Relaxed structures: Zn5S3Se2

One point defect at a time was put into Zn5S3Se2: Se-on-S antisite (site 2 of 3); S vacancy (site 3 of 3). The perfect cell has 30 atoms. Its lattice was held, and the atoms relaxed.

Zn5S3Se2 (Cm), relaxed in PBEsol (VASP):
{"group": "Cm", "cell": {"a": 6.695, "b": 3.865, "c": 15.985, "beta": 98.02}, "sites": [["S", "2a", 0.0855, 0, 0.2564], ["S", "2a", 0.2149, 0, 0.6431], ["S", "2a", 0.4827, 0, 0.4494], ["Se", "2a", 0.1854, 0.5, 0.0559], ["Se", "2a", 0.4485, 0.5, 0.846], ["Zn", "2a", 0.0328, 0.5, 0.5966], ["Zn", "2a", 0.1339, 0, 0.4033], ["Zn", "2a", 0.2368, 0.5, 0.2104], ["Zn", "2a", 0.263, 0, 0.7894], ["Zn", "2a", 0.4999, 0.5, 0.9994]]}

A neutral Se-on-S antisite (site 2 of 3) in Zn5S3Se2 (Cm), 30-atom cell, relaxed in PBEsol (VASP):
30
Lattice="-5.7978 -3.3473 0 5.7978 -3.3473 0 1.9326 1.1158 15.8286" pbc="T T T"
Zn -1.932 -3.346 0.009
Zn 1.929 -3.349 0.008
Zn 0.001 0 0.009
Se -1.928 -3.351 2.429
Se 1.924 -3.352 2.429
Se 5.797 -3.341 2.429
Zn -3.857 -2.238 3.317
Zn -0.001 -2.222 3.317
Zn 3.855 -2.238 3.314
S -3.853 -2.237 5.625
S 0.002 -2.218 5.625
S 3.856 -2.237 5.623
Zn 0.001 -4.462 6.297
Zn -1.931 -1.114 6.374
Zn 1.935 -1.115 6.374
Se -0.001 -4.464 8.718
S -1.933 -1.116 8.707
S 1.932 -1.116 8.707
Zn -3.798 -2.271 9.482
Zn 3.796 -2.272 9.483
Zn -0.001 -2.153 9.482
S -3.855 -2.237 11.797
S 0.001 -2.22 11.797
S 3.857 -2.236 11.797
Zn -1.927 -3.35 12.517
Zn 1.928 -3.35 12.514
Zn 5.799 -3.341 12.517
Se -1.931 -3.349 14.955
Se 1.93 -3.349 14.951
Se 5.797 -3.345 14.955

A neutral S vacancy (site 3 of 3) in Zn5S3Se2 (Cm), 30-atom cell, relaxed in PBEsol (VASP):
29
Lattice="-5.7978 -3.3473 0 5.7978 -3.3473 0 1.9326 1.1158 15.8286" pbc="T T T"
Zn -1.957 -3.361 0.03
Zn 1.829 -3.352 0.122
Zn -0.055 -0.087 0.122
Se -1.957 -3.362 2.477
Se 1.697 -3.341 2.583
Se -0.112 -0.207 2.583
Zn -3.965 -2.304 3.261
Zn 3.752 -2.281 3.261
Zn -0.211 -2.353 3.965
S 1.943 -5.496 5.595
S 3.943 -2.264 5.595
Zn -0.045 -4.138 6.147
Zn -1.673 -1.317 6.147
Zn 2.315 -0.895 6.451
S 0.052 -4.382 8.547
S -1.836 -1.112 8.547
S 1.974 -1.092 8.693
Zn 1.988 -5.502 9.348
Zn 3.959 -2.222 9.348
Zn 0.013 -2.224 9.447
S 1.948 -5.561 11.704
S 3.888 -2.227 11.704
S 0.021 -2.219 11.772
Zn 1.963 -3.351 12.515
Zn -1.932 -3.347 12.498
Zn 5.81 -3.319 12.515
Se -1.977 -3.373 14.967
Se 1.894 -3.419 14.984
Se 5.717 -3.345 14.984
